Relaxed structures: MgSe

In MgSe, one Mg atom in 18 was replaced by Na or Ca. All runs used one cell of 36 atoms, in which the atoms and the lattice relaxed.

MgSe (P63mc), relaxed in GAM (VASP):
{"group": "P6_3mc", "cell": {"a": 4.279, "c": 6.939}, "sites": [["Mg", "2b", "1/3", "2/3", 0.4996], ["Se", "2b", "1/3", "2/3", 0.122]]}

MgSe (P63mc), relaxed in r2SCAN+D4 (our DFT code):
{"group": "P6_3mc", "cell": {"a": 4.209, "c": 6.789}, "sites": [["Mg", "2b", "1/3", "2/3", 0.4998], ["Se", "2b", "1/3", "2/3", 0.8786]]}

Na substituting for Mg in MgSe (P63mc), 1 in 18, spin-polarized, relaxed in r2SCAN (our DFT code):
{"group": "R3m", "cell": {"a": 12.702, "c": 20.612}, "sites": [["Mg", "3a", 0, 0, 0.2217], ["Mg", "3a", 0, 0, 0.5566], ["Mg", "9b", 0.2204, 0.1102, 0.0574], ["Mg", "9b", 0.2208, 0.4417, 0.3866], ["Mg", "9b", 0.2219, 0.111, 0.3888], ["Mg", "18c", 0.0009, 0.3324, 0.2233], ["Na", "3a", 0, 0, 0.8874], ["Se", "3a", 0, 0, 0.0219], ["Se", "3a", 0, 0, 0.348], ["Se", "3a", 0, 0, 0.6824], ["Se", "9b", 0.2124, 0.4249, 0.5104], ["Se", "9b", 0.2215, 0.1108, 0.5149], ["Se", "9b", 0.2218, 0.4436, 0.8498], ["Se", "18c", 0.0004, 0.3319, 0.0149]]}

Na substituting for Mg in MgSe (P63mc), 1 in 18, spin-polarized, relaxed in PBEsol (our DFT code):
{"group": "R3m", "cell": {"a": 12.72, "c": 20.431}, "sites": [["Mg", "3a", 0, 0, 0.2202], ["Mg", "3a", 0, 0, 0.556], ["Mg", "9b", 0.221, 0.4421, 0.3865], ["Mg", "9b", 0.2215, 0.1108, 0.3882], ["Mg", "9b", 0.2219, 0.1109, 0.0572], ["Mg", "18c", 0.0014, 0.3336, 0.2225], ["Na", "3a", 0, 0, 0.888], ["Se", "3a", 0, 0, 0.0242], ["Se", "3a", 0, 0, 0.3476], ["Se", "3a", 0, 0, 0.6826], ["Se", "9b", 0.2133, 0.4266, 0.5111], ["Se", "9b", 0.2213, 0.1107, 0.515], ["Se", "9b", 0.2215, 0.4431, 0.8504], ["Se", "18c", 0.0004, 0.3321, 0.0152]]}

Na substituting for Mg in MgSe (P63mc), 1 in 18, spin-polarized, relaxed in GAM (VASP):
{"group": "R3m", "cell": {"a": 12.877, "c": 21.005}, "sites": [["Mg", "3a", 0, 0, 0.2221], ["Mg", "3a", 0, 0, 0.5565], ["Mg", "9b", 0.2202, 0.1101, 0.0576], ["Mg", "9b", 0.2207, 0.4414, 0.3868], ["Mg", "9b", 0.2222, 0.1111, 0.3889], ["Mg", "18c", 0.0006, 0.3324, 0.2234], ["Na", "3a", 0, 0, 0.889], ["Se", "3a", 0, 0, 0.023], ["Se", "3a", 0, 0, 0.3481], ["Se", "3a", 0, 0, 0.6821], ["Se", "9b", 0.2121, 0.4242, 0.5099], ["Se", "9b", 0.2217, 0.1108, 0.5147], ["Se", "9b", 0.2218, 0.4435, 0.8496], ["Se", "18c", 0.0003, 0.3318, 0.0144]]}

Na substituting for Mg in MgSe (P63mc), 1 in 18, spin-polarized, relaxed in r2SCAN+D4 (our DFT code):
{"group": "R3m", "cell": {"a": 12.663, "c": 20.527}, "sites": [["Mg", "3a", 0, 0, 0.2215], ["Mg", "3a", 0, 0, 0.5566], ["Mg", "9b", 0.2206, 0.1103, 0.0572], ["Mg", "9b", 0.2209, 0.4418, 0.3866], ["Mg", "9b", 0.2218, 0.1109, 0.3889], ["Mg", "18c", 0.0009, 0.3351, 0.8899], ["Na", "3a", 0, 0, 0.8871], ["Se", "3a", 0, 0, 0.0216], ["Se", "3a", 0, 0, 0.348], ["Se", "3a", 0, 0, 0.6825], ["Se", "9b", 0.2126, 0.4252, 0.5106], ["Se", "9b", 0.2215, 0.1107, 0.515], ["Se", "9b", 0.2218, 0.4437, 0.8497], ["Se", "18c", 0.0004, 0.332, 0.0149]]}

Na substituting for Mg in MgSe (P63mc), 1 in 18, spin-polarized, relaxed in HSE06 (our DFT code):
{"group": "R3m", "cell": {"a": 12.714, "c": 20.65}, "sites": [["Mg", "3a", 0, 0, 0.2216], ["Mg", "3a", 0, 0, 0.5567], ["Mg", "9b", 0.2204, 0.1102, 0.0576], ["Mg", "9b", 0.2207, 0.4414, 0.3861], ["Mg", "9b", 0.2219, 0.111, 0.3887], ["Mg", "18c", 0.0011, 0.3322, 0.2235], ["Na", "3a", 0, 0, 0.8882], ["Se", "3a", 0, 0, 0.0225], ["Se", "3a", 0, 0, 0.348], ["Se", "3a", 0, 0, 0.6825], ["Se", "9b", 0.2118, 0.4235, 0.51], ["Se", "9b", 0.2213, 0.1107, 0.5148], ["Se", "9b", 0.2218, 0.4436, 0.8499], ["Se", "18c", 0.0003, 0.3317, 0.0148]]}

Ca substituting for Mg in MgSe (P63mc), 1 in 18, relaxed in r2SCAN (our DFT code):
{"group": "R3m", "cell": {"a": 12.755, "c": 20.493}, "sites": [["Ca", "3a", 0, 0, 0.8857], ["Mg", "3a", 0, 0, 0.2216], ["Mg", "3a", 0, 0, 0.5569], ["Mg", "9b", 0.2203, 0.4405, 0.3863], ["Mg", "9b", 0.2215, 0.4431, 0.7243], ["Mg", "9b", 0.2218, 0.1109, 0.3889], ["Mg", "18c", 0.0031, 0.334, 0.2222], ["Se", "3a", 0, 0, 0.023], ["Se", "3a", 0, 0, 0.3484], ["Se", "3a", 0, 0, 0.6842], ["Se", "9b", 0.2133, 0.4265, 0.5113], ["Se", "9b", 0.221, 0.1105, 0.5154], ["Se", "9b", 0.2216, 0.4433, 0.8502], ["Se", "18c", 0.0007, 0.332, 0.0148]]}

Ca substituting for Mg in MgSe (P63mc), 1 in 18, relaxed in PBEsol (our DFT code):
{"group": "R3m", "cell": {"a": 12.747, "c": 20.379}, "sites": [["Ca", "3a", 0, 0, 0.8852], ["Mg", "3a", 0, 0, 0.2211], ["Mg", "3a", 0, 0, 0.557], ["Mg", "9b", 0.2202, 0.4405, 0.3861], ["Mg", "9b", 0.2215, 0.1108, 0.3887], ["Mg", "9b", 0.2216, 0.4432, 0.724], ["Mg", "18c", 0.003, 0.3339, 0.222], ["Se", "3a", 0, 0, 0.0226], ["Se", "3a", 0, 0, 0.3483], ["Se", "3a", 0, 0, 0.6847], ["Se", "9b", 0.2136, 0.4272, 0.5116], ["Se", "9b", 0.2208, 0.1104, 0.5157], ["Se", "9b", 0.2217, 0.4433, 0.8504], ["Se", "18c", 0.0008, 0.332, 0.0151]]}

Ca substituting for Mg in MgSe (P63mc), 1 in 18, relaxed in GAM (VASP):
{"group": "R3m", "cell": {"a": 12.92, "c": 20.902}, "sites": [["Ca", "3a", 0, 0, 0.8869], ["Mg", "3a", 0, 0, 0.2223], ["Mg", "3a", 0, 0, 0.5562], ["Mg", "9b", 0.2204, 0.4408, 0.3867], ["Mg", "9b", 0.2216, 0.4433, 0.7247], ["Mg", "9b", 0.2221, 0.1111, 0.3891], ["Mg", "18c", 0.0029, 0.3342, 0.2224], ["Se", "3a", 0, 0, 0.0229], ["Se", "3a", 0, 0, 0.3484], ["Se", "3a", 0, 0, 0.683], ["Se", "9b", 0.2139, 0.4279, 0.5111], ["Se", "9b", 0.2216, 0.1108, 0.515], ["Se", "9b", 0.2217, 0.4434, 0.8499], ["Se", "18c", 0.0005, 0.332, 0.0145]]}

Ca substituting for Mg in MgSe (P63mc), 1 in 18, relaxed in r2SCAN+D4 (our DFT code):
{"group": "R3m", "cell": {"a": 12.715, "c": 20.416}, "sites": [["Ca", "3a", 0, 0, 0.8854], ["Mg", "3a", 0, 0, 0.2215], ["Mg", "3a", 0, 0, 0.557], ["Mg", "9b", 0.2202, 0.4405, 0.3862], ["Mg", "9b", 0.2216, 0.4431, 0.7242], ["Mg", "9b", 0.2217, 0.1109, 0.3889], ["Mg", "18c", 0.003, 0.3339, 0.2222], ["Se", "3a", 0, 0, 0.0228], ["Se", "3a", 0, 0, 0.3484], ["Se", "3a", 0, 0, 0.6843], ["Se", "9b", 0.2132, 0.4264, 0.5112], ["Se", "9b", 0.221, 0.1105, 0.5155], ["Se", "9b", 0.2217, 0.4434, 0.8502], ["Se", "18c", 0.0008, 0.332, 0.0148]]}

Ca substituting for Mg in MgSe (P63mc), 1 in 18, relaxed in HSE06 (our DFT code):
{"group": "R3m", "cell": {"a": 12.772, "c": 20.505}, "sites": [["Ca", "3a", 0, 0, 0.8863], ["Mg", "3a", 0, 0, 0.2214], ["Mg", "3a", 0, 0, 0.5567], ["Mg", "9b", 0.2203, 0.4406, 0.3862], ["Mg", "9b", 0.2214, 0.4429, 0.7245], ["Mg", "9b", 0.2217, 0.1109, 0.3887], ["Mg", "18c", 0.0032, 0.3342, 0.2221], ["Se", "3a", 0, 0, 0.0237], ["Se", "3a", 0, 0, 0.3483], ["Se", "3a", 0, 0, 0.684], ["Se", "9b", 0.2133, 0.4267, 0.5112], ["Se", "9b", 0.221, 0.1105, 0.5153], ["Se", "9b", 0.2216, 0.4431, 0.8504], ["Se", "18c", 0.0006, 0.332, 0.0148]]}
